Relaxed structures: Ba2Zn7Cd

A uniaxial stress strained Ba2Zn7Cd along [110]. Positive strain is tensile. The atoms and the rest of the lattice relaxed, so that the only stress is the imposed one.

Ba2Zn7Cd (P-4m2), -2% uniaxial strain along [110], relaxed in r2SCAN (VASP):
{"group": "C222", "cell": {"a": 6.283, "b": 6.526, "c": 11.086}, "sites": [["Ba", "4k", 0.25, 0.25, 0.2413], ["Cd", "2d", 0, 0, 0.5], ["Zn", "2a", 0, 0, 0], ["Zn", "2b", 0, 0.5, 0], ["Zn", "2c", 0, 0.5, 0.5], ["Zn", "4k", 0.25, 0.25, 0.6359], ["Zn", "4k", 0.25, 0.25, 0.8855]]}

Ba2Zn7Cd (P-4m2), -2% uniaxial strain along [110], relaxed in PBEsol (VASP):
{"group": "C222", "cell": {"a": 6.205, "b": 6.417, "c": 10.97}, "sites": [["Ba", "4k", 0.25, 0.25, 0.2404], ["Cd", "2d", 0, 0, 0.5], ["Zn", "2a", 0, 0, 0], ["Zn", "2b", 0, 0.5, 0], ["Zn", "2c", 0, 0.5, 0.5], ["Zn", "4k", 0.25, 0.25, 0.6391], ["Zn", "4k", 0.25, 0.25, 0.8826]]}

Ba2Zn7Cd (P-4m2), -1% uniaxial strain along [110], relaxed in r2SCAN (VASP):
{"group": "C222", "cell": {"a": 6.347, "b": 6.472, "c": 11.076}, "sites": [["Ba", "4k", 0.25, 0.25, 0.2411], ["Cd", "2d", 0, 0, 0.5], ["Zn", "2a", 0, 0, 0], ["Zn", "2b", 0, 0.5, 0], ["Zn", "2c", 0, 0.5, 0.5], ["Zn", "4k", 0.25, 0.25, 0.6362], ["Zn", "4k", 0.25, 0.25, 0.8856]]}

Ba2Zn7Cd (P-4m2), -1% uniaxial strain along [110], relaxed in PBEsol (VASP):
{"group": "C222", "cell": {"a": 6.269, "b": 6.374, "c": 10.945}, "sites": [["Ba", "4k", 0.25, 0.25, 0.2402], ["Cd", "2d", 0, 0, 0.5], ["Zn", "2a", 0, 0, 0], ["Zn", "2b", 0, 0.5, 0], ["Zn", "2c", 0, 0.5, 0.5], ["Zn", "4k", 0.25, 0.25, 0.6392], ["Zn", "4k", 0.25, 0.25, 0.8829]]}

Ba2Zn7Cd (P-4m2), +1% uniaxial strain along [110], relaxed in r2SCAN (VASP):
{"group": "C222", "cell": {"a": 6.346, "b": 6.475, "c": 11.072}, "sites": [["Ba", "4k", 0.25, 0.25, 0.7588], ["Cd", "2d", 0, 0, 0.5], ["Zn", "2a", 0, 0, 0], ["Zn", "2b", 0, 0.5, 0], ["Zn", "2c", 0, 0.5, 0.5], ["Zn", "4k", 0.25, 0.25, 0.1144], ["Zn", "4k", 0.25, 0.25, 0.3638]]}

Ba2Zn7Cd (P-4m2), +1% uniaxial strain along [110], relaxed in PBEsol (VASP):
{"group": "C222", "cell": {"a": 6.294, "b": 6.395, "c": 10.884}, "sites": [["Ba", "4k", 0.25, 0.25, 0.7596], ["Cd", "2d", 0, 0, 0.5], ["Zn", "2a", 0, 0, 0], ["Zn", "2b", 0, 0.5, 0], ["Zn", "2c", 0, 0.5, 0.5], ["Zn", "4k", 0.25, 0.25, 0.117], ["Zn", "4k", 0.25, 0.25, 0.3613]]}

Ba2Zn7Cd (P-4m2), +2% uniaxial strain along [110], relaxed in r2SCAN (VASP):
{"group": "C222", "cell": {"a": 6.303, "b": 6.539, "c": 11.046}, "sites": [["Ba", "4k", 0.25, 0.25, 0.7586], ["Cd", "2d", 0, 0, 0.5], ["Zn", "2a", 0, 0, 0], ["Zn", "2b", 0, 0.5, 0], ["Zn", "2c", 0, 0.5, 0.5], ["Zn", "4k", 0.25, 0.25, 0.1145], ["Zn", "4k", 0.25, 0.25, 0.3643]]}

Ba2Zn7Cd (P-4m2), +2% uniaxial strain along [110], relaxed in PBEsol (VASP):
{"group": "C222", "cell": {"a": 6.26, "b": 6.459, "c": 10.847}, "sites": [["Ba", "4k", 0.25, 0.25, 0.7592], ["Cd", "2d", 0, 0, 0.5], ["Zn", "2a", 0, 0, 0], ["Zn", "2b", 0, 0.5, 0], ["Zn", "2c", 0, 0.5, 0.5], ["Zn", "4k", 0.25, 0.25, 0.1172], ["Zn", "4k", 0.25, 0.25, 0.3621]]}

Ba2Zn7Cd (P-4m2), +2% uniaxial strain along [110], other dimensions held, relaxed in r2SCAN (VASP):
{"group": "C222", "cell": {"a": 6.411, "b": 6.539, "c": 11.071}, "sites": [["Ba", "4k", 0.25, 0.25, 0.7587], ["Cd", "2d", 0, 0, 0.5], ["Zn", "2a", 0, 0, 0], ["Zn", "2b", 0, 0.5, 0], ["Zn", "2c", 0, 0.5, 0.5], ["Zn", "4k", 0.25, 0.25, 0.1141], ["Zn", "4k", 0.25, 0.25, 0.3647]]}

Ba2Zn7Cd (P-4m2), +2% uniaxial strain along [110], other dimensions held, relaxed in PBEsol (VASP):
{"group": "C222", "cell": {"a": 6.332, "b": 6.459, "c": 10.917}, "sites": [["Ba", "4k", 0.25, 0.25, 0.7595], ["Cd", "2d", 0, 0, 0.5], ["Zn", "2a", 0, 0, 0], ["Zn", "2b", 0, 0.5, 0], ["Zn", "2c", 0, 0.5, 0.5], ["Zn", "4k", 0.25, 0.25, 0.1165], ["Zn", "4k", 0.25, 0.25, 0.3619]]}
